Relaxed structures: SrTi3O6

In SrTi3O6, every Ti atom was replaced by Zr or Hf. Each began in the structure of SrTi3O6, and the atoms and the lattice relaxed within its symmetry.

SrZr3O6 (P4/mmm), held on the lattice of SrTi3O6, relaxed in PBEsol:
{"group": "P4/mmm", "cell": {"a": 3.846, "c": 7.66}, "sites": [["O", "1a", 0, 0, 0], ["O", "1b", 0, 0, 0.5], ["O", "4i", 0, 0.5, 0.2905], ["Sr", "1c", 0.5, 0.5, 0], ["Zr", "1d", 0.5, 0.5, 0.5], ["Zr", "2g", 0, 0, 0.2526]]}
